Relaxed structures: MgAgF4

Films of MgAgF4 with (001) faces were cut to different thicknesses. Each has the bulk's composition, and bare surfaces. Indices refer to the conventional cell of the ordered crystal (P21/c). The in-plane lattice was held at the bulk's, and all atoms relaxed.

MgAgF4 (P21/c), relaxed in LDA (CP2K):
{"group": "P2_1/c", "cell": {"a": 5.206, "b": 4.975, "c": 5.316, "beta": 97.3}, "sites": [["Ag", "2a", 0, 0, 0], ["F", "4e", 0.1521, 0.1568, 0.3585], ["F", "4e", 0.3699, 0.6893, 0.2868], ["Mg", "2d", 0.5, 0, 0.5]]}

The (001) surface of MgAgF4 (P21/c), 5.4 Å film, relaxed in r2SCAN (our DFT code):
12
Lattice="5.4918 0 0 0 4.931 0 0 0 17.9423" pbc="T T F"
F 3.43 3.909 6.778
F 0.543 3.3 6.941
Ag 1.741 4.871 7.493
Mg 4.465 2.632 7.782
F 2.895 1.543 8.102
F 5.48 1.003 8.388
F 4.261 3.469 9.555
F 1.354 4.009 9.84
Mg 5.276 0.166 10.16
Ag 2.508 2.406 10.449
F 3.706 0.834 11.001
F 0.819 1.444 11.164

The (001) surface of MgAgF4 (P21/c), 5.4 Å film, relaxed in PBEsol (our DFT code):
12
Lattice="5.6975 0 0 0 4.8994 0 0 0 17.9423" pbc="T T F"
F 3.398 3.779 6.786
F 0.396 3.44 6.918
Ag 1.775 4.837 7.511
Mg 4.59 2.633 7.796
F 3.104 1.397 8.141
F 0.05 1.062 8.384
F 4.358 3.512 9.558
F 1.305 3.847 9.802
Mg 5.516 0.184 10.146
Ag 2.633 2.388 10.432
F 4.012 0.99 11.024
F 1.01 1.329 11.157

The (001) surface of MgAgF4 (P21/c), 5.4 Å film, relaxed in LDA (CP2K):
12
Lattice="5.1769 0 0 0 4.9754 0 0 0 17.9423" pbc="T T F"
F 3.408 4.057 6.791
F 0.707 3.218 6.945
Ag 1.692 4.914 7.508
Mg 4.272 2.637 7.769
F 2.652 1.641 8.128
F 5.13 0.946 8.378
F 4.052 3.434 9.564
F 1.353 4.129 9.814
Mg 4.91 0.149 10.173
Ag 2.314 2.426 10.434
F 3.298 0.73 10.998
F 0.597 1.569 11.151

The (001) surface of MgAgF4 (P21/c), 8.1 Å film, relaxed in r2SCAN (our DFT code):
18
Lattice="5.4918 0 0 0 4.931 0 0 0 20.6373" pbc="T T F"
F 3.407 3.887 6.766
F 0.565 3.27 6.868
Ag 1.729 4.858 7.473
Mg 4.499 2.573 7.726
F 2.855 1.548 8.113
F 0.012 0.949 8.393
F 4.432 3.446 9.42
F 1.493 4.144 9.799
Mg 5.295 0 10.319
Ag 2.549 2.466 10.319
F 3.606 0.787 10.838
F 0.666 1.485 11.217
F 5.087 3.982 12.244
F 2.244 3.383 12.525
Mg 0.6 2.358 12.911
Ag 3.37 0.073 13.164
F 4.534 1.661 13.769
F 1.692 1.044 13.872

The (001) surface of MgAgF4 (P21/c), 8.1 Å film, relaxed in PBEsol (our DFT code):
18
Lattice="5.6975 0 0 0 4.8994 0 0 0 20.6373" pbc="T T F"
F 3.387 3.81 6.793
F 0.431 3.353 6.864
Ag 1.727 4.826 7.489
Mg 4.597 2.569 7.738
F 2.963 1.467 8.141
F 0.006 0.969 8.381
F 4.531 3.448 9.44
F 1.467 4.039 9.779
Mg 5.494 0 10.319
Ag 2.645 2.45 10.319
F 3.823 0.86 10.858
F 0.758 1.452 11.197
F 5.284 3.93 12.256
F 2.327 3.432 12.497
Mg 0.693 2.33 12.899
Ag 3.563 0.074 13.148
F 1.903 1.089 13.845
F 4.859 1.546 13.774

The (001) surface of MgAgF4 (P21/c), 8.1 Å film, relaxed in LDA (CP2K):
18
Lattice="5.1769 0 0 0 4.9754 0 0 0 20.6373" pbc="T T F"
F 3.402 4.016 6.766
F 0.737 3.201 6.865
Ag 1.706 4.903 7.485
Mg 4.329 2.579 7.715
F 2.661 1.631 8.173
F 0.005 0.903 8.412
F 4.251 3.425 9.435
F 1.517 4.221 9.761
Mg 4.992 0 10.319
Ag 2.403 2.488 10.319
F 3.29 0.754 10.876
F 0.556 1.55 11.202
F 4.801 4.072 12.226
F 2.146 3.344 12.464
Mg 0.477 2.396 12.922
Ag 3.101 0.073 13.152
F 4.069 1.775 13.773
F 1.405 0.959 13.871

The (001) surface of MgAgF4 (P21/c), 10.8 Å film, relaxed in r2SCAN (our DFT code):
24
Lattice="5.4918 0 0 0 4.931 0 0 0 23.3324" pbc="T T F"
F 3.414 3.894 6.724
F 0.577 3.307 6.829
Ag 1.751 4.886 7.443
Mg 4.525 2.613 7.71
F 2.894 1.56 8.118
F 0.057 1.002 8.406
F 4.409 3.51 9.379
F 1.521 4.117 9.726
Mg 5.346 0.011 10.327
Ag 2.547 2.429 10.275
F 3.606 0.79 10.903
F 0.721 1.468 11.287
F 5.227 3.933 12.046
F 2.343 3.255 12.43
Mg 0.602 2.476 13.005
Ag 3.402 4.895 13.058
F 4.428 1.652 13.606
F 1.54 1.044 13.953
F 0.4 3.468 14.927
F 3.054 4.025 15.214
Mg 1.424 0.147 15.622
Ag 4.198 2.42 15.889
F 5.372 0.842 16.503
F 2.534 1.429 16.609

The (001) surface of MgAgF4 (P21/c), 10.8 Å film, relaxed in PBEsol (our DFT code):
24
Lattice="5.6975 0 0 0 4.8994 0 0 0 23.3324" pbc="T T F"
F 0.409 3.395 6.832
F 3.364 3.823 6.772
Ag 1.715 4.857 7.474
Mg 4.594 2.614 7.735
F 2.964 1.49 8.174
F 0.01 1.017 8.4
F 4.49 3.503 9.417
F 1.47 4.014 9.713
Mg 5.515 0.005 10.339
Ag 2.609 2.4 10.281
F 3.76 0.831 10.948
F 0.756 1.447 11.268
F 5.415 3.896 12.064
F 2.412 3.281 12.384
Mg 0.656 2.454 12.993
Ag 3.563 4.85 13.052
F 4.701 1.565 13.62
F 1.682 1.054 13.916
F 0.464 3.466 14.933
F 3.208 3.94 15.158
Mg 1.577 0.165 15.597
Ag 4.457 2.408 15.859
F 0.065 0.945 16.501
F 2.808 1.374 16.56

The (001) surface of MgAgF4 (P21/c), 10.8 Å film, relaxed in LDA (CP2K):
24
Lattice="5.1769 0 0 0 4.9754 0 0 0 23.3324" pbc="T T F"
F 3.44 4.031 6.718
F 0.781 3.226 6.828
Ag 1.753 4.926 7.452
Mg 4.378 2.618 7.693
F 2.725 1.64 8.158
F 0.076 0.959 8.424
F 4.247 3.486 9.393
F 1.566 4.202 9.695
Mg 5.068 0.021 10.31
Ag 2.427 2.453 10.275
F 3.329 0.756 10.943
F 0.64 1.535 11.281
F 4.967 4.022 12.051
F 2.279 3.244 12.389
Mg 0.539 2.509 13.022
Ag 3.181 4.941 13.057
F 4.042 1.714 13.637
F 1.361 0.998 13.94
F 0.355 3.447 14.908
F 2.883 4.128 15.174
Mg 1.23 0.13 15.64
Ag 3.855 2.438 15.881
F 4.826 0.739 16.504
F 2.167 1.543 16.615

The (001) surface of MgAgF4 (P21/c), 13.5 Å film, relaxed in r2SCAN (our DFT code):
30
Lattice="5.4918 0 0 0 4.931 0 0 0 26.0274" pbc="T T F"
F 3.407 3.919 6.702
F 0.578 3.339 6.791
Ag 1.75 4.922 7.421
Mg 4.532 2.645 7.685
F 2.882 1.601 8.15
F 0.068 1.039 8.382
F 4.438 3.556 9.333
F 1.54 4.133 9.696
Ag 2.555 2.445 10.246
Mg 5.363 0.01 10.325
F 3.629 0.821 10.871
F 0.736 1.418 11.338
F 5.183 3.889 12.012
F 2.372 3.267 12.321
Ag 3.399 0 13.014
Mg 0.653 2.466 13.014
F 4.427 1.664 13.707
F 1.615 1.042 14.015
F 0.571 3.513 14.689
F 3.17 4.11 15.156
Mg 1.435 4.921 15.703
Ag 4.244 2.486 15.781
F 5.259 0.798 16.331
F 2.36 1.375 16.694
F 1.239 3.892 17.645
F 3.917 3.33 17.878
Mg 2.266 2.286 18.343
Ag 5.048 0.009 18.606
F 0.729 1.592 19.237
F 3.392 1.012 19.325

The (001) surface of MgAgF4 (P21/c), 13.5 Å film, relaxed in PBEsol (our DFT code):
30
Lattice="5.6975 0 0 0 4.8994 0 0 0 26.0274" pbc="T T F"
F 0.38 3.443 6.8
F 3.324 3.882 6.77
Ag 1.674 0.02 7.463
Mg 4.569 2.677 7.72
F 2.898 1.572 8.225
F 5.675 1.075 8.378
F 4.493 3.571 9.383
F 1.453 4.054 9.7
Ag 2.58 2.435 10.26
Mg 5.491 0.022 10.352
F 3.736 0.878 10.926
F 0.703 1.428 11.327
F 5.33 3.884 12.065
F 2.408 3.273 12.276
Ag 3.527 0 13.014
Mg 0.678 2.45 13.014
F 4.646 1.626 13.752
F 1.723 1.015 13.962
F 0.653 3.471 14.701
F 3.317 4.022 15.102
Mg 1.562 4.877 15.675
Ag 4.474 2.464 15.767
F 5.6 0.845 16.328
F 2.561 1.328 16.645
F 1.378 3.824 17.65
F 4.155 3.328 17.802
Mg 2.484 2.223 18.308
Ag 5.379 4.88 18.564
F 0.976 1.456 19.228
F 3.73 1.017 19.257
